Relaxed structures: Ta2NbVN4

In Ta2NbVN4, one N atom in 16 (next to 1 Nb, 3 Ta and 2 V) was replaced by C, O or P. All runs used one cell of 32 atoms, in which the atoms and the lattice relaxed.

Ta2NbVN4 (Pmm2), relaxed in HSE06:
{"group": "Pmm2", "cell": {"a": 2.891, "b": 5.62, "c": 4.992}, "sites": [["N", "2g", 0, 0.2457, 0.3372], ["N", "2h", 0.5, 0.2419, 0.829], ["Nb", "1c", 0.5, 0, 0.1649], ["Ta", "1b", 0, 0.5, 0.6667], ["Ta", "1d", 0.5, 0.5, 0.1668], ["V", "1a", 0, 0, 0.6692]]}

Ta2NbVN4 (Pmm2), relaxed in HISS:
{"group": "Pmm2", "cell": {"a": 2.884, "b": 5.603, "c": 4.974}, "sites": [["N", "2g", 0, 0.2459, 0.3363], ["N", "2h", 0.5, 0.2418, 0.8296], ["Nb", "1c", 0.5, 0, 0.1648], ["Ta", "1b", 0, 0.5, 0.6667], ["Ta", "1d", 0.5, 0.5, 0.1667], ["V", "1a", 0, 0, 0.6699]]}

C substituting for N (next to 1 Nb, 3 Ta and 2 V) in Ta2NbVN4 (Pmm2), 1 in 16, relaxed in r2SCAN:
32
Lattice="0 5.6457 -5.0298 0 -5.6437 -5.0275 -5.8205 0.001 -5.0286" pbc="T T T"
V -5.82 0 -13.423
Ta -4.365 -2.817 -10.895
Nb -4.365 0 -10.892
Nb -1.458 0.001 -10.886
Ta -4.365 2.825 -10.898
N -4.365 -4.279 -9.193
C -4.365 -1.352 -9.186
N -1.448 -1.374 -9.192
N -4.365 1.388 -9.198
N -1.458 1.378 -9.202
N -4.365 4.27 -9.198
Ta -2.91 -2.818 -8.38
V -5.818 -0.005 -8.392
V -2.913 -0.005 -8.392
Ta -5.819 2.823 -8.384
Ta -2.911 2.823 -8.384
N -2.905 -4.246 -6.723
N -2.904 -1.395 -6.718
N -0.002 -1.393 -6.737
N -2.908 1.395 -6.726
N -0.005 1.399 -6.724
N -2.908 4.251 -6.738
Ta -1.452 -2.822 -5.866
Nb -4.365 0 -5.86
Nb -1.452 0 -5.857
Ta -1.458 2.823 -5.867
N -1.463 -1.375 -4.163
N -1.453 1.377 -4.173
Ta 0 -2.819 -3.351
V -2.911 -0.002 -3.366
N -0.006 -1.396 -1.689
N -0.003 1.394 -1.698

C substituting for N (next to 1 Nb, 3 Ta and 2 V) in Ta2NbVN4 (Pmm2), 1 in 16, relaxed in PBEsol:
32
Lattice="0 5.6152 -5.0026 0 -5.6134 -5.0006 -5.7886 0.0009 -5.0016" pbc="T T T"
Ta -4.341 -2.803 -10.837
Nb -4.341 0.001 -10.835
Nb -1.45 0.001 -10.829
Ta -4.341 2.809 -10.84
N -4.341 -4.259 -9.14
N -1.44 -1.361 -9.139
C -4.341 -1.343 -9.133
N -4.341 1.373 -9.145
N -1.45 1.364 -9.149
N -4.341 4.252 -9.145
Ta -2.894 -2.804 -8.335
V -5.788 -0.003 -8.343
V -2.895 -0.003 -8.343
V 0 -0.001 -8.346
Ta -5.787 2.807 -8.339
Ta -2.896 2.807 -8.339
N -2.889 -4.228 -6.69
N -2.889 -1.384 -6.686
N -0.002 -1.382 -6.703
N -2.892 1.383 -6.693
N -0.005 1.387 -6.691
N -2.892 4.232 -6.704
Ta -1.445 -2.806 -5.835
Nb -4.341 0 -5.83
Nb -1.445 0 -5.827
Ta -1.45 2.808 -5.836
N -1.454 -1.362 -4.137
N -1.445 1.363 -4.147
Ta 0 -2.805 -3.333
V -2.895 -0.001 -3.345
N -0.005 -1.384 -1.685
N -0.003 1.382 -1.692

C substituting for N (next to 1 Nb, 3 Ta and 2 V) in Ta2NbVN4 (Pmm2), 1 in 16, relaxed in HSE06:
32
Lattice="0 5.6217 -5.0055 0 -5.6192 -5.0027 -5.7925 0.0012 -5.0041" pbc="T T T"
V -5.791 0 -13.359
Ta -4.344 -2.804 -10.841
Nb -4.344 0.001 -10.84
Nb -1.452 0.002 -10.831
Ta -4.344 2.813 -10.844
N -4.344 -4.268 -9.151
N -4.344 1.375 -9.154
N -1.451 1.365 -9.158
N -4.344 4.261 -9.155
N -1.442 -1.361 -9.148
C -4.344 -1.335 -9.141
V -5.789 -0.005 -8.353
V -2.9 -0.005 -8.353
Ta -2.896 -2.807 -8.338
Ta -5.791 2.811 -8.344
Ta -2.898 2.811 -8.344
N -2.89 -4.233 -6.689
N -2.889 -1.384 -6.684
N -0.002 -1.382 -6.701
N -2.894 1.384 -6.691
N -0.006 1.388 -6.69
N -2.894 4.238 -6.703
Ta -1.445 -2.809 -5.836
Nb -4.344 0.001 -5.832
Nb -1.444 0 -5.827
Ta -1.451 2.811 -5.837
N -1.445 1.364 -4.154
N -1.454 -1.363 -4.144
V -2.898 -0.002 -3.351
Ta 0 -2.808 -3.334
N -0.007 -1.385 -1.68
N -0.002 1.383 -1.687

C substituting for N (next to 1 Nb, 3 Ta and 2 V) in Ta2NbVN4 (Pmm2), 1 in 16, relaxed in HISS:
32
Lattice="0 5.6046 -4.9884 0 -5.6014 -4.9848 -5.778 0.0016 -4.9866" pbc="T T T"
V -5.776 0.001 -13.317
Ta -4.334 -2.794 -10.802
Nb -4.334 0.002 -10.801
Nb -1.449 0.002 -10.791
Ta -4.334 2.805 -10.805
N -4.334 -4.256 -9.122
N -1.44 -1.358 -9.118
C -4.334 -1.325 -9.111
N -4.334 1.373 -9.126
N -1.448 1.364 -9.129
N -4.334 4.249 -9.128
Ta -2.889 -2.798 -8.309
V -5.772 -0.007 -8.329
V -2.895 -0.007 -8.329
Ta -5.776 2.804 -8.315
Ta -2.891 2.804 -8.315
N -2.882 -4.217 -6.66
N -2.881 -1.38 -6.656
N -0.002 -1.379 -6.673
N -2.886 1.381 -6.664
N -0.007 1.386 -6.662
N -2.887 4.224 -6.675
Ta -1.441 -2.8 -5.814
Nb -4.334 0.001 -5.812
Nb -1.44 0.001 -5.804
Ta -1.448 2.803 -5.815
N -1.449 -1.36 -4.132
N -1.441 1.362 -4.143
Ta 0 -2.799 -3.323
V -2.891 -0.002 -3.344
N -0.008 -1.382 -1.67
N -0.003 1.379 -1.677

O substituting for N (next to 1 Nb, 3 Ta and 2 V) in Ta2NbVN4 (Pmm2), 1 in 16, relaxed in r2SCAN:
32
Lattice="0 5.6559 -5.0176 0 -5.6569 -5.0187 -5.809 -0.0005 -5.0181" pbc="T T T"
V -5.807 -0.002 -13.391
N -5.802 -1.4 -11.721
N -5.808 1.397 -11.732
Ta -4.357 -2.844 -10.887
Nb -4.357 0.013 -10.881
Nb -1.454 -0.002 -10.863
Ta -4.357 2.83 -10.875
N -4.357 -4.272 -9.18
O -4.357 -1.399 -9.182
N -1.462 -1.381 -9.175
N -4.357 1.371 -9.177
N -1.449 1.38 -9.17
N -4.357 4.276 -9.178
Ta -2.892 -2.847 -8.358
V -2.875 0.022 -8.361
Ta -5.808 2.83 -8.365
Ta -2.905 2.83 -8.365
N -2.905 -4.259 -6.715
N -2.905 -1.397 -6.726
N -2.903 1.399 -6.713
N -2.912 4.256 -6.702
Ta -1.451 -2.827 -5.855
Nb -4.357 -0.002 -5.85
Ta -1.453 2.83 -5.855
Nb -1.451 -0.001 -5.845
N -1.443 -1.38 -4.157
N -1.456 1.38 -4.152
V -2.906 -0.001 -3.354
Ta -0.012 -2.846 -3.34
V -0.03 0.022 -3.342
N 0.001 -1.396 -1.708
N -0.002 1.399 -1.695

O substituting for N (next to 1 Nb, 3 Ta and 2 V) in Ta2NbVN4 (Pmm2), 1 in 16, relaxed in PBEsol:
32
Lattice="0 5.6234 -4.9931 0 -5.6247 -4.9945 -5.7786 -0.0006 -4.9938" pbc="T T T"
V -5.777 -0.002 -13.323
N -5.772 -1.389 -11.669
N -5.778 1.384 -11.678
Ta -4.334 -2.827 -10.834
Nb -4.334 0.011 -10.828
Nb -1.446 -0.002 -10.811
Ta -4.334 2.813 -10.823
N -4.334 -4.255 -9.133
O -4.334 -1.384 -9.135
N -1.453 -1.368 -9.128
N -4.334 1.358 -9.129
N -1.442 1.366 -9.123
N -4.334 4.256 -9.131
Ta -2.878 -2.829 -8.319
V -2.862 0.02 -8.318
Ta -5.778 2.814 -8.324
Ta -2.89 2.814 -8.324
N -2.89 -4.239 -6.685
N -2.889 -1.385 -6.695
N -2.887 1.386 -6.684
N -2.896 4.236 -6.674
Ta -1.444 -2.811 -5.827
Nb -4.334 -0.002 -5.823
Nb -1.443 -0.001 -5.817
Ta -1.446 2.813 -5.827
N -1.436 -1.367 -4.134
N -1.448 1.367 -4.129
Ta -0.011 -2.829 -3.325
V -2.891 -0.001 -3.335
V -0.027 0.02 -3.324
N 0 -1.385 -1.702
N -0.002 1.387 -1.69

O substituting for N (next to 1 Nb, 3 Ta and 2 V) in Ta2NbVN4 (Pmm2), 1 in 16, relaxed in HSE06:
32
Lattice="0 5.6288 -4.9902 0 -5.63 -4.9914 -5.7835 -0.0006 -4.9908" pbc="T T T"
V -5.782 -0.003 -13.32
N -5.776 -1.388 -11.655
N -5.782 1.385 -11.666
Ta -4.338 -2.83 -10.827
Nb -4.338 0.013 -10.822
Nb -1.447 -0.002 -10.804
Ta -4.338 2.816 -10.815
N -4.338 -4.26 -9.132
O -4.338 -1.388 -9.134
N -1.455 -1.367 -9.126
N -4.338 1.359 -9.129
N -1.442 1.366 -9.122
N -4.338 4.262 -9.129
Ta -2.88 -2.833 -8.313
V -2.861 0.021 -8.317
Ta -5.783 2.816 -8.319
Ta -2.893 2.816 -8.319
N -2.893 -4.244 -6.676
N -2.892 -1.385 -6.686
N -2.89 1.387 -6.674
N -2.899 4.242 -6.664
Ta -1.445 -2.813 -5.823
Nb -4.338 -0.002 -5.818
Nb -1.445 -0.001 -5.813
Ta -1.447 2.816 -5.822
N -1.437 -1.366 -4.136
N -1.449 1.366 -4.131
Ta -0.011 -2.832 -3.323
V -2.893 -0.001 -3.339
V -0.031 0.022 -3.326
N 0.001 -1.385 -1.695
N -0.002 1.388 -1.683

O substituting for N (next to 1 Nb, 3 Ta and 2 V) in Ta2NbVN4 (Pmm2), 1 in 16, relaxed in HISS:
32
Lattice="0 5.6137 -4.9671 0 -5.6148 -4.9684 -5.7731 -0.0006 -4.9678" pbc="T T T"
V -5.77 -0.003 -13.266
N -5.766 -1.386 -11.596
N -5.772 1.383 -11.607
Ta -4.33 -2.823 -10.775
Nb -4.33 0.014 -10.774
Nb -1.443 -0.002 -10.756
Ta -4.33 2.808 -10.762
N -4.33 -4.248 -9.093
O -4.33 -1.387 -9.092
N -1.452 -1.363 -9.087
N -4.33 1.359 -9.089
N -1.439 1.362 -9.083
N -4.33 4.25 -9.091
Ta -2.875 -2.826 -8.274
V -2.853 0.022 -8.284
Ta -5.772 2.808 -8.28
Ta -2.887 2.808 -8.28
N -2.888 -4.23 -6.64
N -5.772 -1.385 -6.65
N -2.888 -1.385 -6.65
N -2.886 1.387 -6.639
N -2.894 4.229 -6.628
Ta -1.442 -2.806 -5.794
Nb -4.33 -0.003 -5.794
Nb -1.443 -0.002 -5.788
Ta -1.444 2.808 -5.793
N -1.434 -1.362 -4.119
N -1.448 1.363 -4.115
Ta -0.011 -2.826 -3.306
V -2.889 -0.002 -3.33
V -0.033 0.022 -3.316
N -0.001 1.387 -1.671

P substituting for N (next to 1 Nb, 3 Ta and 2 V) in Ta2NbVN4 (Pmm2), 1 in 16, relaxed in r2SCAN:
32
Lattice="0 5.7133 -5.0829 0 -5.6878 -5.0542 -5.8733 0.0128 -5.0686" pbc="T T T"
V -5.864 0.016 -13.546
N -5.862 -1.382 -11.865
Nb -4.405 0.078 -11.096
Ta -4.405 -2.859 -11.031
Nb -1.48 0.018 -10.962
Ta -4.405 2.891 -10.995
N -4.405 -4.327 -9.264
N -1.44 -1.371 -9.253
N -1.471 1.408 -9.286
N -4.405 1.489 -9.312
N -4.405 4.328 -9.301
P -4.405 -1.278 -9.21
Ta -5.861 2.874 -8.468
Ta -2.949 2.874 -8.468
Ta -2.872 -2.89 -8.403
V -2.806 0.064 -8.402
N -2.917 -4.266 -6.757
N -2.895 -1.399 -6.751
N -2.92 1.414 -6.78
N -0.02 1.434 -6.771
N -2.948 4.306 -6.811
Ta -1.452 -2.835 -5.898
Nb -4.405 0.003 -5.914
Nb -1.457 0.005 -5.893
Ta -1.485 2.866 -5.912
N -1.497 -1.384 -4.185
N -1.466 1.395 -4.218
V -2.946 -0.01 -3.409
Ta -0.064 -2.903 -3.334
V -0.131 0.052 -3.333
N -0.042 -1.412 -1.682
N -0.016 1.401 -1.711

P substituting for N (next to 1 Nb, 3 Ta and 2 V) in Ta2NbVN4 (Pmm2), 1 in 16, relaxed in PBEsol:
32
Lattice="0 5.683 -5.0539 0 -5.6591 -5.0272 -5.8404 0.012 -5.0406" pbc="T T T"
V -5.834 0.015 -13.468
N -5.829 -1.373 -11.802
Ta -4.38 -2.847 -10.97
Nb -4.38 0.077 -11.038
Nb -1.473 0.016 -10.902
Ta -4.38 2.874 -10.936
N -4.38 1.464 -9.257
N -4.38 -4.304 -9.211
N -1.434 -1.361 -9.199
P -4.38 -1.269 -9.158
N -1.462 1.395 -9.232
N -4.38 4.308 -9.247
Ta -2.856 -2.877 -8.358
V -2.79 0.066 -8.352
Ta -5.829 2.857 -8.421
Ta -2.932 2.857 -8.421
N -2.931 4.287 -6.775
N -2.898 -4.249 -6.722
N -2.88 -1.389 -6.719
N -2.903 1.403 -6.744
N -0.022 1.422 -6.736
Ta -1.443 -2.821 -5.865
Nb -4.38 0.002 -5.884
Nb -1.448 0.004 -5.862
Ta -1.477 2.85 -5.879
N -1.486 -1.373 -4.159
N -1.458 1.383 -4.192
V -2.927 -0.009 -3.387
Ta -0.064 -2.889 -3.317
V -0.13 0.054 -3.311
N -0.04 -1.401 -1.679
N -0.017 1.391 -1.703

P substituting for N (next to 1 Nb, 3 Ta and 2 V) in Ta2NbVN4 (Pmm2), 1 in 16, relaxed in HSE06:
32
Lattice="0 5.6861 -5.0546 0 -5.6607 -5.0262 -5.8455 0.0127 -5.0404" pbc="T T T"
V -5.837 0.016 -13.473
N -5.834 -1.369 -11.795
Ta -4.384 -2.845 -10.969
Nb -4.384 0.078 -11.036
Nb -1.474 0.018 -10.899
Ta -4.384 2.877 -10.935
N -4.384 1.469 -9.259
N -4.384 4.317 -9.252
N -4.384 -4.314 -9.216
N -1.437 -1.356 -9.203
P -4.384 -1.264 -9.156
N -1.464 1.394 -9.236
Ta -2.86 -2.879 -8.356
V -2.795 0.064 -8.358
Ta -5.833 2.86 -8.421
Ta -2.935 2.86 -8.421
N -2.934 4.292 -6.769
N -2.902 -4.252 -6.718
N -2.88 -1.386 -6.714
N -2.906 1.402 -6.739
N -0.021 1.421 -6.732
Ta -1.445 -2.822 -5.864
Nb -4.384 0.003 -5.883
Nb -1.449 0.006 -5.859
Ta -1.478 2.852 -5.878
N -1.486 -1.369 -4.162
N -1.459 1.381 -4.195
V -2.931 -0.01 -3.392
Ta -0.063 -2.891 -3.316
V -0.128 0.051 -3.317
N -0.042 -1.398 -1.674
N -0.017 1.389 -1.699

P substituting for N (next to 1 Nb, 3 Ta and 2 V) in Ta2NbVN4 (Pmm2), 1 in 16, relaxed in HISS:
32
Lattice="0 5.6698 -5.0368 0 -5.6424 -5.0062 -5.8291 0.0137 -5.0215" pbc="T T T"
V -5.82 0.018 -13.428
N -5.819 -1.364 -11.746
Nb -4.372 0.08 -10.993
Ta -4.372 -2.833 -10.926
Nb -1.47 0.021 -10.856
Ta -4.372 2.871 -10.894
N -4.372 -4.303 -9.185
N -1.435 -1.351 -9.17
N -1.461 1.393 -9.204
N -4.372 1.469 -9.226
N -4.372 4.308 -9.221
P -4.372 -1.256 -9.119
Ta -5.816 2.855 -8.39
Ta -2.927 2.855 -8.39
Ta -2.852 -2.869 -8.324
V -2.79 0.064 -8.333
N -2.894 -4.237 -6.689
N -2.872 -1.381 -6.686
N -2.898 1.4 -6.711
N -0.021 1.419 -6.704
N -2.925 4.279 -6.739
Nb -4.372 0.005 -5.861
Ta -1.474 2.844 -5.856
Ta -1.441 -2.812 -5.84
Nb -1.445 0.007 -5.835
N -1.454 1.379 -4.183
N -1.48 -1.364 -4.149
V -2.924 -0.009 -3.385
Ta -0.063 -2.883 -3.303
V -0.124 0.05 -3.311
N -0.043 -1.395 -1.664
N -0.016 1.386 -1.689
